Relaxed structures: CdZn

In CdZn, every Zn atom was replaced by Mg or In. Each began in the structure of CdZn, and the atoms and the lattice relaxed within its symmetry.

CdZn (P-6m2), relaxed in PBE (VASP):
{"group": "P-6m2", "cell": {"a": 2.913, "c": 5.248}, "sites": [["Cd", "1e", "2/3", "1/3", 0], ["Zn", "1b", 0, 0, 0.5]]}

CdMg (P-6m2), relaxed in PBE (VASP):
{"group": "P-6m2", "cell": {"a": 3.271, "c": 4.781}, "sites": [["Cd", "1e", "2/3", "1/3", 0], ["Mg", "1b", 0, 0, 0.5]]}

CdMg (P-6m2), held on the lattice of CdZn, relaxed in PBE (VASP):
{"group": "P-6m2", "cell": {"a": 2.914, "c": 5.248}, "sites": [["Cd", "1e", "2/3", "1/3", 0], ["Mg", "1b", 0, 0, 0.5]]}
